Relaxed structures: ZnP2

In ZnP2, one Zn atom in 8 (site 1 of 2) was replaced by Al, Cu or In. All runs used one cell of 24 atoms, in which the atoms and the lattice relaxed.

ZnP2 (P21/c), relaxed in r2SCAN+D3(BJ)-ATM+SOC (our DFT code):
{"group": "P2_1/c", "cell": {"a": 8.769, "b": 7.233, "c": 7.504, "beta": 102.36}, "sites": [["P", "4e", 0.0762, 0.7435, 0.895], ["P", "4e", 0.2351, 0.5191, 0.4398], ["P", "4e", 0.2424, 0.5151, 0.9284], ["P", "4e", 0.3759, 0.5732, 0.7164], ["Zn", "4e", 0.0824, 0.2473, 0.3944], ["Zn", "4e", 0.3924, 0.5961, 0.2244]]}

ZnP2 (P21/c), relaxed in LDA (CP2K):
{"group": "P2_1/c", "cell": {"a": 8.693, "b": 7.176, "c": 7.445, "beta": 102.39}, "sites": [["P", "4e", 0.0751, 0.7437, 0.8947], ["P", "4e", 0.2352, 0.5183, 0.4389], ["P", "4e", 0.2425, 0.5148, 0.9295], ["P", "4e", 0.3769, 0.5749, 0.7168], ["Zn", "4e", 0.0825, 0.2471, 0.3945], ["Zn", "4e", 0.3921, 0.5956, 0.2245]]}

Al substituting for Zn (site 1 of 2) in ZnP2 (P21/c), 1 in 8, relaxed in r2SCAN (our DFT code):
24
Lattice="-0.0004 7.2491 -0.0036 -1.637 -0.0035 7.4958 8.7097 -0.0005 -0.0525" pbc="T T T"
P 6.538 0.127 0.431
P 6.473 3.511 0.487
P 7.878 1.849 0.716
Zn 7.827 5.415 0.727
Zn 3.062 4.342 1.64
P 2.902 6.727 1.585
Zn 4.844 0.708 2.029
P 4.988 3.087 2.089
P -0.027 5.477 2.941
Al 0.045 1.789 2.951
P 1.419 7.1 3.224
P 1.354 3.79 3.268
P 5.657 0.106 4.208
P 5.722 3.493 4.157
P 7.045 1.772 4.517
Zn 7.001 5.456 4.499
P 2.084 4.147 5.369
Zn 2.245 6.536 5.437
P 4.193 0.53 5.837
Zn 4.032 2.907 5.782
Zn -0.716 1.83 6.709
P -0.818 5.394 6.693
P 0.593 3.752 6.97
P 0.526 7.098 7.009

Al substituting for Zn (site 1 of 2) in ZnP2 (P21/c), 1 in 8, relaxed in PBEsol (our DFT code):
24
Lattice="-0.0004 7.2147 -0.0025 -1.6301 -0.0023 7.4558 8.6601 -0.0006 -0.055" pbc="T T T"
P 6.497 0.122 0.431
P 6.432 3.501 0.471
P 7.838 1.843 0.699
Zn 7.781 5.39 0.721
Zn 3.046 4.318 1.635
P 2.894 6.683 1.577
Zn 4.818 0.703 2.016
P 4.955 3.062 2.076
Al 0.042 1.78 2.934
P -0.037 5.456 2.924
P 1.352 3.776 3.246
P 1.419 7.064 3.216
P 5.684 3.482 4.14
P 5.619 0.1 4.177
P 7.004 1.762 4.501
Zn 6.959 5.431 4.474
P 2.076 4.14 5.342
Zn 2.231 6.507 5.409
Zn 4.006 2.897 5.747
P 4.16 0.539 5.803
Zn -0.708 1.822 6.674
P -0.824 5.367 6.658
P 0.589 3.731 6.942
P 0.524 7.067 6.966

Al substituting for Zn (site 1 of 2) in ZnP2 (P21/c), 1 in 8, relaxed in r2SCAN+D3(BJ)-ATM+SOC (our DFT code):
24
Lattice="-0.0004 7.2148 -0.0034 -1.6297 -0.0033 7.4637 8.6752 -0.0005 -0.0514" pbc="T T T"
P 6.509 0.123 0.431
P 6.445 3.498 0.482
P 7.848 1.841 0.713
Zn 7.795 5.391 0.725
Zn 3.052 4.321 1.635
P 2.893 6.696 1.578
Zn 4.824 0.705 2.021
P 4.967 3.073 2.081
Al 0.047 1.782 2.938
P -0.028 5.452 2.929
P 1.417 7.069 3.213
P 1.352 3.77 3.254
P 5.698 3.48 4.142
P 5.633 0.102 4.188
P 7.018 1.763 4.5
Zn 6.972 5.429 4.481
P 2.079 4.127 5.347
Zn 2.238 6.505 5.414
P 4.175 0.527 5.813
Zn 4.015 2.894 5.758
Zn -0.712 1.82 6.68
P -0.815 5.368 6.665
P 0.593 3.73 6.943
P 0.527 7.067 6.977

Al substituting for Zn (site 1 of 2) in ZnP2 (P21/c), 1 in 8, relaxed in HSE06 (our DFT code):
24
Lattice="-0.0006 7.2797 -0.0066 -1.643 -0.0066 7.5104 8.774 -0.0007 -0.0456" pbc="T T T"
P 6.589 0.13 0.429
P 6.524 3.514 0.503
P 7.92 1.85 0.725
Zn 7.893 5.432 0.731
Zn 3.089 4.361 1.65
P 2.903 6.762 1.592
Zn 4.876 0.71 2.038
P 5.041 3.104 2.101
P -0.008 5.491 2.948
Al 0.03 1.789 2.954
P 1.416 7.127 3.218
P 1.355 3.798 3.282
P 5.712 0.116 4.228
P 5.775 3.5 4.158
P 7.09 1.784 4.525
Zn 7.065 5.482 4.513
P 2.088 4.156 5.37
Zn 2.271 6.564 5.446
Zn 4.064 2.915 5.793
P 4.249 0.526 5.855
Zn -0.719 1.84 6.724
P -0.796 5.42 6.708
P 0.603 3.776 6.974
P 0.535 7.121 7.033

Al substituting for Zn (site 1 of 2) in ZnP2 (P21/c), 1 in 8, relaxed in LDA (CP2K):
24
Lattice="-0.0002 7.1662 -0.0027 -1.6181 -0.0026 7.3996 8.6046 -0.0003 -0.0529" pbc="T T T"
P 6.454 0.117 0.432
P 6.392 3.479 0.467
P 7.791 1.829 0.7
Zn 7.729 5.353 0.718
Zn 3.027 4.288 1.623
P 2.879 6.638 1.566
Zn 4.787 0.697 2.001
P 4.919 3.04 2.06
Al 0.047 1.769 2.914
P -0.038 5.417 2.903
P 1.346 3.747 3.22
P 1.409 7.02 3.195
P 5.585 0.098 4.142
P 5.647 3.463 4.112
Zn 6.913 5.395 4.441
P 6.963 1.751 4.466
P 2.069 4.113 5.305
Zn 2.218 6.465 5.367
Zn 3.984 2.879 5.705
P 4.131 0.536 5.759
Zn -0.704 1.81 6.623
P -0.82 5.332 6.607
P 0.585 3.704 6.892
P 0.522 7.023 6.911

Cu substituting for Zn (site 1 of 2) in ZnP2 (P21/c), 1 in 8, relaxed in r2SCAN (our DFT code):
24
Lattice="-0.003 7.2718 0.004 -1.5736 0.0049 7.1874 8.8612 -0.0037 0.0568" pbc="T T T"
P 6.688 0.137 0.486
P 6.626 3.501 0.555
Zn 7.936 5.432 0.819
P 8.011 1.839 0.882
P 2.978 6.742 1.609
Zn 3.116 4.344 1.665
Zn 4.921 0.708 2.012
P 5.07 3.111 2.07
Cu 0.136 1.811 2.851
P 0.102 5.488 2.853
P 1.411 7.218 3.091
P 1.349 3.714 3.164
P 5.85 0.134 4.146
P 5.902 3.496 4.081
P 7.259 1.798 4.344
Zn 7.158 5.474 4.384
P 2.205 4.166 5.155
Zn 2.346 6.568 5.199
Zn 4.137 2.923 5.605
P 4.295 0.527 5.657
Zn -0.668 1.832 6.445
P -0.703 5.422 6.443
P 0.678 3.751 6.695
P 0.612 7.14 6.769

Cu substituting for Zn (site 1 of 2) in ZnP2 (P21/c), 1 in 8, relaxed in PBEsol (our DFT code):
24
Lattice="-0.0028 7.2347 0.0031 -1.5631 0.004 7.1379 8.8149 -0.0034 0.0592" pbc="T T T"
P 6.65 0.135 0.492
P 6.591 3.488 0.543
Zn 7.89 5.406 0.815
P 7.977 1.832 0.884
P 2.97 6.699 1.6
Zn 3.102 4.323 1.656
Zn 4.894 0.706 1.998
P 5.037 3.086 2.055
Cu 0.146 1.803 2.833
P 0.098 5.461 2.833
P 1.345 3.688 3.134
P 1.405 7.19 3.079
P 5.82 0.13 4.11
P 5.869 3.48 4.063
P 7.233 1.788 4.314
Zn 7.117 5.444 4.354
P 2.202 4.153 5.12
Zn 2.338 6.532 5.164
P 4.266 0.532 5.618
Zn 4.114 2.906 5.567
Zn -0.661 1.82 6.401
P -0.705 5.391 6.397
P 0.678 3.725 6.658
P 0.614 7.106 6.714

Cu substituting for Zn (site 1 of 2) in ZnP2 (P21/c), 1 in 8, relaxed in r2SCAN+D3(BJ)-ATM+SOC (our DFT code):
24
Lattice="-0.0031 7.2377 0.0039 -1.5657 0.0048 7.1516 8.8284 -0.0038 0.0591" pbc="T T T"
P 6.662 0.134 0.488
P 6.6 3.489 0.55
Zn 7.904 5.408 0.817
P 7.983 1.832 0.88
P 2.97 6.711 1.602
Zn 3.107 4.325 1.659
Zn 4.901 0.706 2.003
P 5.049 3.098 2.061
Cu 0.14 1.804 2.837
P 0.101 5.463 2.839
P 1.346 3.694 3.146
P 1.408 7.189 3.08
P 5.828 0.129 4.123
P 5.879 3.481 4.066
P 7.235 1.789 4.324
Zn 7.13 5.446 4.364
P 2.201 4.145 5.13
Zn 2.341 6.535 5.176
P 4.278 0.523 5.63
Zn 4.12 2.907 5.578
Zn -0.662 1.822 6.413
P -0.7 5.395 6.411
P 0.679 3.729 6.666
P 0.613 7.109 6.733

Cu substituting for Zn (site 1 of 2) in ZnP2 (P21/c), 1 in 8, relaxed in LDA (CP2K):
24
Lattice="-0.0029 7.1844 0.0035 -1.5521 0.0044 7.0892 8.7586 -0.0035 0.06" pbc="T T T"
P 6.607 0.13 0.492
P 6.548 3.466 0.537
Zn 7.838 5.367 0.812
P 7.928 1.819 0.878
Zn 3.083 4.291 1.644
P 2.955 6.65 1.591
Zn 4.864 0.698 1.985
P 5.001 3.064 2.041
Cu 0.147 1.791 2.813
P 0.096 5.423 2.814
P 1.34 3.661 3.112
P 1.399 7.141 3.061
P 5.83 3.459 4.038
P 5.782 0.126 4.081
P 7.187 1.775 4.286
Zn 7.071 5.407 4.328
P 2.192 4.126 5.087
Zn 2.324 6.488 5.131
Zn 4.089 2.888 5.53
P 4.236 0.53 5.58
Zn -0.657 1.809 6.355
P -0.702 5.355 6.354
P 0.673 3.697 6.615
P 0.612 7.061 6.667

In substituting for Zn (site 1 of 2) in ZnP2 (P21/c), 1 in 8, relaxed in r2SCAN (our DFT code):
24
Lattice="-0.0006 7.3136 0.004 -1.6496 0.0041 7.5516 8.7625 -0.0008 -0.056" pbc="T T T"
P 6.569 0.134 0.404
P 6.497 3.553 0.474
P 7.887 1.873 0.623
Zn 7.88 5.466 0.741
Zn 3.113 4.381 1.626
P 2.95 6.762 1.578
Zn 4.879 0.717 2.04
P 5.026 3.109 2.098
In 0.075 1.799 2.984
P 0.005 5.525 2.974
P 1.441 3.898 3.316
P 1.516 7.079 3.268
P 5.718 3.541 4.193
P 5.656 0.116 4.261
Zn 7.045 5.516 4.531
P 6.995 1.805 4.617
P 2.092 4.207 5.443
Zn 2.251 6.579 5.518
Zn 4.028 2.945 5.829
P 4.173 0.544 5.883
P -0.833 5.45 6.747
Zn -0.711 1.85 6.758
P 0.577 3.798 7.024
P 0.517 7.159 7.067

In substituting for Zn (site 1 of 2) in ZnP2 (P21/c), 1 in 8, relaxed in PBEsol (our DFT code):
24
Lattice="-0.0014 7.2729 0.0035 -1.6419 0.0038 7.514 8.7052 -0.0017 -0.0594" pbc="T T T"
P 6.521 0.128 0.406
P 6.448 3.54 0.458
P 7.842 1.865 0.608
Zn 7.825 5.436 0.733
Zn 3.094 4.354 1.619
P 2.936 6.715 1.57
Zn 4.849 0.71 2.028
P 4.991 3.08 2.086
In 0.067 1.787 2.967
P -0.009 5.495 2.955
P 1.435 3.876 3.29
P 1.509 7.038 3.259
P 5.614 0.108 4.228
P 5.674 3.527 4.178
Zn 6.997 5.484 4.503
P 6.951 1.792 4.601
P 2.081 4.193 5.413
Zn 2.233 6.544 5.49
P 4.138 0.55 5.85
Zn 4 2.929 5.796
Zn -0.699 1.838 6.726
P -0.842 5.417 6.711
P 0.574 3.773 6.995
P 0.513 7.12 7.026

In substituting for Zn (site 1 of 2) in ZnP2 (P21/c), 1 in 8, relaxed in r2SCAN+D3(BJ)-ATM+SOC (our DFT code):
24
Lattice="-0.001 7.28 0.0041 -1.6424 0.0043 7.5148 8.728 -0.0012 -0.0549" pbc="T T T"
P 6.541 0.129 0.405
P 6.47 3.54 0.47
P 7.857 1.864 0.621
Zn 7.847 5.441 0.739
Zn 3.102 4.363 1.618
P 2.941 6.733 1.57
Zn 4.859 0.713 2.029
P 5.003 3.094 2.087
In 0.079 1.791 2.971
P 0.005 5.5 2.96
P 1.441 3.879 3.298
P 1.514 7.049 3.257
P 5.632 0.111 4.237
P 5.693 3.529 4.174
Zn 7.016 5.49 4.507
P 6.968 1.796 4.595
P 2.087 4.187 5.419
Zn 2.243 6.547 5.494
Zn 4.011 2.93 5.801
P 4.154 0.54 5.855
Zn -0.706 1.841 6.725
P -0.832 5.425 6.714
P 0.575 3.776 6.994
P 0.515 7.129 7.029

In substituting for Zn (site 1 of 2) in ZnP2 (P21/c), 1 in 8, relaxed in HSE06 (our DFT code):
24
Lattice="-0.0014 7.3484 0.0029 -1.6542 0.0031 7.5599 8.8287 -0.0016 -0.047" pbc="T T T"
P 6.623 0.137 0.403
P 6.55 3.556 0.492
P 7.93 1.876 0.638
Zn 7.947 5.484 0.746
Zn 3.14 4.403 1.635
P 2.955 6.799 1.583
Zn 4.913 0.719 2.045
P 5.079 3.125 2.11
In 0.068 1.802 2.987
P 0.024 5.543 2.98
P 1.441 3.911 3.329
P 1.514 7.11 3.262
P 5.772 3.55 4.193
P 5.711 0.127 4.279
Zn 7.11 5.546 4.545
P 7.043 1.819 4.62
P 2.099 4.222 5.445
Zn 2.278 6.61 5.528
Zn 4.063 2.957 5.837
P 4.229 0.543 5.896
Zn -0.715 1.864 6.768
P -0.81 5.482 6.758
P 0.587 3.826 7.024
P 0.527 7.188 7.087

In substituting for Zn (site 1 of 2) in ZnP2 (P21/c), 1 in 8, relaxed in LDA (CP2K):
24
Lattice="-0.0013 7.2249 0.0028 -1.6303 0.003 7.4552 8.6505 -0.0015 -0.0574" pbc="T T T"
P 6.481 0.123 0.406
P 6.41 3.518 0.454
P 7.796 1.851 0.605
Zn 7.774 5.399 0.731
Zn 3.074 4.325 1.604
P 2.922 6.67 1.558
Zn 4.819 0.703 2.011
P 4.953 3.057 2.068
In 0.074 1.777 2.945
P -0.01 5.459 2.933
P 1.501 6.993 3.239
P 1.43 3.85 3.261
P 5.637 3.508 4.146
P 5.581 0.104 4.193
Zn 6.951 5.448 4.468
P 6.91 1.782 4.565
P 2.073 4.165 5.374
Zn 2.22 6.5 5.45
P 4.109 0.547 5.804
Zn 3.976 2.91 5.75
Zn -0.693 1.826 6.672
P -0.839 5.382 6.658
P 0.569 3.745 6.944
P 0.511 7.076 6.967
